Relaxed structures: Pd2In3

In Pd2In3, one Pd atom in 12 was replaced by Mn, Fe or Sn. All runs used one cell of 30 atoms, in which the atoms and the lattice relaxed.

Pd2In3 (P-3m1), relaxed in r2SCAN+rVV10:
{"group": "P-3m1", "cell": {"a": 4.524, "c": 5.547}, "sites": [["In", "1a", 0, 0, 0], ["In", "2d", "1/3", "2/3", 0.6464], ["Pd", "2d", "1/3", "2/3", 0.1516]]}

Pd2In3 (P-3m1), relaxed in HISS:
{"group": "P-3m1", "cell": {"a": 4.53, "c": 5.561}, "sites": [["In", "1a", 0, 0, 0], ["In", "2d", "1/3", "2/3", 0.6468], ["Pd", "2d", "1/3", "2/3", 0.1508]]}

Pd2In3 (P-3m1), relaxed in HSE06:
{"group": "P-3m1", "cell": {"a": 4.548, "c": 5.579}, "sites": [["In", "1a", 0, 0, 0], ["In", "2d", "1/3", "2/3", 0.6467], ["Pd", "2d", "1/3", "2/3", 0.1507]]}

Mn substituting for Pd in Pd2In3 (P-3m1), 1 in 12, spin-polarized, relaxed in r2SCAN:
{"group": "P31m", "cell": {"a": 7.918, "c": 11.093}, "sites": [["In", "1a", 0, 0, 0.3198], ["In", "1a", 0, 0, 0.8157], ["In", "2b", "1/3", "2/3", 0.3252], ["In", "2b", "1/3", "2/3", 0.8245], ["In", "3c", 0, 0.3346, 0.6778], ["In", "3c", 0, 0.3353, 0.1788], ["In", "3c", 0, 0.6579, 0.9958], ["In", "3c", 0, 0.6665, 0.5003], ["Mn", "1a", 0, 0, 0.0653], ["Pd", "1a", 0, 0, 0.5712], ["Pd", "2b", "1/3", "2/3", 0.0775], ["Pd", "2b", "1/3", "2/3", 0.5769], ["Pd", "3c", 0, 0.3233, 0.9279], ["Pd", "3c", 0, 0.3336, 0.426]]}

Mn substituting for Pd in Pd2In3 (P-3m1), 1 in 12, spin-polarized, relaxed in PBEsol:
{"group": "P31m", "cell": {"a": 7.852, "c": 11.01}, "sites": [["In", "1a", 0, 0, 0.1793], ["In", "1a", 0, 0, 0.6806], ["In", "2b", "1/3", "2/3", 0.1761], ["In", "2b", "1/3", "2/3", 0.6769], ["In", "3c", 0, 0.333, 0.5001], ["In", "3c", 0, 0.3347, 0], ["In", "3c", 0, 0.6663, 0.3224], ["In", "3c", 0, 0.6705, 0.8226], ["Mn", "1a", 0, 0, 0.9312], ["Pd", "1a", 0, 0, 0.4274], ["Pd", "2b", "1/3", "2/3", 0.4247], ["Pd", "2b", "1/3", "2/3", 0.9242], ["Pd", "3c", 0, 0.6656, 0.5743], ["Pd", "3c", 0, 0.6688, 0.0732]]}

Mn substituting for Pd in Pd2In3 (P-3m1), 1 in 12, spin-polarized, relaxed in r2SCAN+rVV10:
{"group": "P31m", "cell": {"a": 7.873, "c": 11.053}, "sites": [["In", "1a", 0, 0, 0.3198], ["In", "1a", 0, 0, 0.8159], ["In", "2b", "1/3", "2/3", 0.325], ["In", "2b", "1/3", "2/3", 0.8243], ["In", "3c", 0, 0.3346, 0.6779], ["In", "3c", 0, 0.3348, 0.1788], ["In", "3c", 0, 0.6585, 0.9961], ["In", "3c", 0, 0.6665, 0.5004], ["Mn", "1a", 0, 0, 0.0658], ["Pd", "1a", 0, 0, 0.5712], ["Pd", "2b", "1/3", "2/3", 0.0774], ["Pd", "2b", "1/3", "2/3", 0.5768], ["Pd", "3c", 0, 0.3241, 0.9276], ["Pd", "3c", 0, 0.3337, 0.4259]]}

Mn substituting for Pd in Pd2In3 (P-3m1), 1 in 12, spin-polarized, relaxed in HISS:
{"group": "P31m", "cell": {"a": 7.906, "c": 11.092}, "sites": [["In", "1a", 0, 0, 0.3219], ["In", "1a", 0, 0, 0.8122], ["In", "2b", "1/3", "2/3", 0.3265], ["In", "2b", "1/3", "2/3", 0.8237], ["In", "3c", 0, 0.3348, 0.6782], ["In", "3c", 0, 0.3415, 0.1805], ["In", "3c", 0, 0.6523, 0.9913], ["In", "3c", 0, 0.6661, 0.5007], ["Mn", "1a", 0, 0, 0.0652], ["Pd", "1a", 0, 0, 0.5698], ["Pd", "2b", "1/3", "2/3", 0.0768], ["Pd", "2b", "1/3", "2/3", 0.5769], ["Pd", "3c", 0, 0.3178, 0.9299], ["Pd", "3c", 0, 0.3333, 0.427]]}

Mn substituting for Pd in Pd2In3 (P-3m1), 1 in 12, spin-polarized, relaxed in HSE06:
{"group": "P31m", "cell": {"a": 7.935, "c": 11.121}, "sites": [["In", "1a", 0, 0, 0.3212], ["In", "1a", 0, 0, 0.8125], ["In", "2b", "1/3", "2/3", 0.3263], ["In", "2b", "1/3", "2/3", 0.824], ["In", "3c", 0, 0.3351, 0.6782], ["In", "3c", 0, 0.3397, 0.1801], ["In", "3c", 0, 0.6532, 0.9924], ["In", "3c", 0, 0.6664, 0.5005], ["Mn", "1a", 0, 0, 0.0645], ["Pd", "1a", 0, 0, 0.57], ["Pd", "2b", "1/3", "2/3", 0.077], ["Pd", "2b", "1/3", "2/3", 0.5769], ["Pd", "3c", 0, 0.3184, 0.9298], ["Pd", "3c", 0, 0.3334, 0.4269]]}

Fe substituting for Pd in Pd2In3 (P-3m1), 1 in 12, spin-polarized, relaxed in r2SCAN:
{"group": "P31m", "cell": {"a": 7.89, "c": 11.069}, "sites": [["Fe", "1a", 0, 0, 0.9242], ["In", "1a", 0, 0, 0.1739], ["In", "1a", 0, 0, 0.679], ["In", "2b", "1/3", "2/3", 0.1768], ["In", "2b", "1/3", "2/3", 0.6776], ["In", "3c", 0, 0.3295, 0.998], ["In", "3c", 0, 0.3323, 0.5003], ["In", "3c", 0, 0.6673, 0.3232], ["In", "3c", 0, 0.6713, 0.8242], ["Pd", "1a", 0, 0, 0.4241], ["Pd", "2b", "1/3", "2/3", 0.4251], ["Pd", "2b", "1/3", "2/3", 0.9244], ["Pd", "3c", 0, 0.6617, 0.0757], ["Pd", "3c", 0, 0.665, 0.5756]]}

Fe substituting for Pd in Pd2In3 (P-3m1), 1 in 12, spin-polarized, relaxed in PBEsol:
{"group": "P31m", "cell": {"a": 7.832, "c": 10.99}, "sites": [["Fe", "1a", 0, 0, 0.0716], ["In", "1a", 0, 0, 0.3178], ["In", "1a", 0, 0, 0.8271], ["In", "2b", "1/3", "2/3", 0.3214], ["In", "2b", "1/3", "2/3", 0.823], ["In", "3c", 0, 0.3249, 0.1758], ["In", "3c", 0, 0.3327, 0.6772], ["In", "3c", 0, 0.6675, 0.4993], ["In", "3c", 0, 0.6727, 0.0048], ["Pd", "1a", 0, 0, 0.575], ["Pd", "2b", "1/3", "2/3", 0.0747], ["Pd", "2b", "1/3", "2/3", 0.5739], ["Pd", "3c", 0, 0.3345, 0.4248], ["Pd", "3c", 0, 0.3392, 0.9256]]}

Fe substituting for Pd in Pd2In3 (P-3m1), 1 in 12, spin-polarized, relaxed in r2SCAN+rVV10:
{"group": "P31m", "cell": {"a": 7.846, "c": 11.029}, "sites": [["Fe", "1a", 0, 0, 0.0758], ["In", "1a", 0, 0, 0.3208], ["In", "1a", 0, 0, 0.8261], ["In", "2b", "1/3", "2/3", 0.3223], ["In", "2b", "1/3", "2/3", 0.823], ["In", "3c", 0, 0.3286, 0.1759], ["In", "3c", 0, 0.3328, 0.6769], ["In", "3c", 0, 0.6677, 0.4997], ["In", "3c", 0, 0.6709, 0.0021], ["Pd", "1a", 0, 0, 0.576], ["Pd", "2b", "1/3", "2/3", 0.0756], ["Pd", "2b", "1/3", "2/3", 0.5748], ["Pd", "3c", 0, 0.3349, 0.4243], ["Pd", "3c", 0, 0.3386, 0.9244]]}

Fe substituting for Pd in Pd2In3 (P-3m1), 1 in 12, spin-polarized, relaxed in HISS:
{"group": "P31m", "cell": {"a": 7.856, "c": 11.118}, "sites": [["Fe", "1a", 0, 0, 0.9259], ["In", "1a", 0, 0, 0.1812], ["In", "1a", 0, 0, 0.6743], ["In", "2b", "1/3", "2/3", 0.1766], ["In", "2b", "1/3", "2/3", 0.676], ["In", "3c", 0, 0.3331, 0.4994], ["In", "3c", 0, 0.3366, 0.0034], ["In", "3c", 0, 0.6663, 0.3227], ["In", "3c", 0, 0.6688, 0.8228], ["Pd", "1a", 0, 0, 0.4266], ["Pd", "2b", "1/3", "2/3", 0.4243], ["Pd", "2b", "1/3", "2/3", 0.9236], ["Pd", "3c", 0, 0.6655, 0.575], ["Pd", "3c", 0, 0.671, 0.0736]]}

Fe substituting for Pd in Pd2In3 (P-3m1), 1 in 12, spin-polarized, relaxed in HSE06:
{"group": "P31m", "cell": {"a": 7.887, "c": 11.144}, "sites": [["Fe", "1a", 0, 0, 0.9263], ["In", "1a", 0, 0, 0.1808], ["In", "1a", 0, 0, 0.6749], ["In", "2b", "1/3", "2/3", 0.1766], ["In", "2b", "1/3", "2/3", 0.6764], ["In", "3c", 0, 0.3329, 0.4996], ["In", "3c", 0, 0.3359, 0.0027], ["In", "3c", 0, 0.6663, 0.3226], ["In", "3c", 0, 0.6702, 0.8229], ["Pd", "1a", 0, 0, 0.4264], ["Pd", "2b", "1/3", "2/3", 0.4245], ["Pd", "2b", "1/3", "2/3", 0.9237], ["Pd", "3c", 0, 0.6652, 0.575], ["Pd", "3c", 0, 0.67, 0.0736]]}

Sn substituting for Pd in Pd2In3 (P-3m1), 1 in 12, relaxed in r2SCAN:
{"group": "P31m", "cell": {"a": 8.006, "c": 11.117}, "sites": [["In", "1a", 0, 0, 0.3303], ["In", "1a", 0, 0, 0.8059], ["In", "2b", "1/3", "2/3", 0.3287], ["In", "2b", "1/3", "2/3", 0.8222], ["In", "3c", 0, 0.3352, 0.6783], ["In", "3c", 0, 0.3612, 0.1825], ["In", "3c", 0, 0.6408, 0.9834], ["In", "3c", 0, 0.6644, 0.5025], ["Pd", "1a", 0, 0, 0.5699], ["Pd", "2b", "1/3", "2/3", 0.0761], ["Pd", "2b", "1/3", "2/3", 0.5773], ["Pd", "3c", 0, 0.306, 0.9312], ["Pd", "3c", 0, 0.3303, 0.4263], ["Sn", "1a", 0, 0, 0.0725]]}

Sn substituting for Pd in Pd2In3 (P-3m1), 1 in 12, relaxed in PBEsol:
{"group": "P31m", "cell": {"a": 7.962, "c": 11.048}, "sites": [["In", "1a", 0, 0, 0.3298], ["In", "1a", 0, 0, 0.806], ["In", "2b", "1/3", "2/3", 0.328], ["In", "2b", "1/3", "2/3", 0.8216], ["In", "3c", 0, 0.3353, 0.679], ["In", "3c", 0, 0.3609, 0.1829], ["In", "3c", 0, 0.6413, 0.983], ["In", "3c", 0, 0.6646, 0.5025], ["Pd", "1a", 0, 0, 0.5693], ["Pd", "2b", "1/3", "2/3", 0.0751], ["Pd", "2b", "1/3", "2/3", 0.5761], ["Pd", "3c", 0, 0.3066, 0.9322], ["Pd", "3c", 0, 0.3305, 0.4274], ["Sn", "1a", 0, 0, 0.0723]]}

Sn substituting for Pd in Pd2In3 (P-3m1), 1 in 12, relaxed in r2SCAN+rVV10:
{"group": "P31m", "cell": {"a": 7.959, "c": 11.074}, "sites": [["In", "1a", 0, 0, 0.1938], ["In", "1a", 0, 0, 0.6699], ["In", "2b", "1/3", "2/3", 0.1778], ["In", "2b", "1/3", "2/3", 0.6715], ["In", "3c", 0, 0.3354, 0.4975], ["In", "3c", 0, 0.3586, 0.0165], ["In", "3c", 0, 0.6391, 0.8175], ["In", "3c", 0, 0.6648, 0.3216], ["Pd", "1a", 0, 0, 0.4299], ["Pd", "2b", "1/3", "2/3", 0.4227], ["Pd", "2b", "1/3", "2/3", 0.924], ["Pd", "3c", 0, 0.6695, 0.5736], ["Pd", "3c", 0, 0.6931, 0.0691], ["Sn", "1a", 0, 0, 0.9271]]}

Sn substituting for Pd in Pd2In3 (P-3m1), 1 in 12, relaxed in HISS:
{"group": "P31m", "cell": {"a": 7.976, "c": 11.072}, "sites": [["In", "1a", 0, 0, 0.3297], ["In", "1a", 0, 0, 0.806], ["In", "2b", "1/3", "2/3", 0.3284], ["In", "2b", "1/3", "2/3", 0.8223], ["In", "3c", 0, 0.3349, 0.6784], ["In", "3c", 0, 0.3601, 0.1825], ["In", "3c", 0, 0.6407, 0.9838], ["In", "3c", 0, 0.6643, 0.5022], ["Pd", "1a", 0, 0, 0.5696], ["Pd", "2b", "1/3", "2/3", 0.0752], ["Pd", "2b", "1/3", "2/3", 0.577], ["Pd", "3c", 0, 0.3058, 0.9323], ["Pd", "3c", 0, 0.3301, 0.4266], ["Sn", "1a", 0, 0, 0.0717]]}

Sn substituting for Pd in Pd2In3 (P-3m1), 1 in 12, relaxed in HSE06:
{"group": "P31m", "cell": {"a": 8.013, "c": 11.11}, "sites": [["In", "1a", 0, 0, 0.1944], ["In", "1a", 0, 0, 0.6703], ["In", "2b", "1/3", "2/3", 0.1779], ["In", "2b", "1/3", "2/3", 0.6715], ["In", "3c", 0, 0.3358, 0.4976], ["In", "3c", 0, 0.3596, 0.0164], ["In", "3c", 0, 0.6398, 0.8174], ["In", "3c", 0, 0.665, 0.3215], ["Pd", "1a", 0, 0, 0.4307], ["Pd", "2b", "1/3", "2/3", 0.4232], ["Pd", "2b", "1/3", "2/3", 0.9247], ["Pd", "3c", 0, 0.6701, 0.5733], ["Pd", "3c", 0, 0.6946, 0.0675], ["Sn", "1a", 0, 0, 0.9287]]}
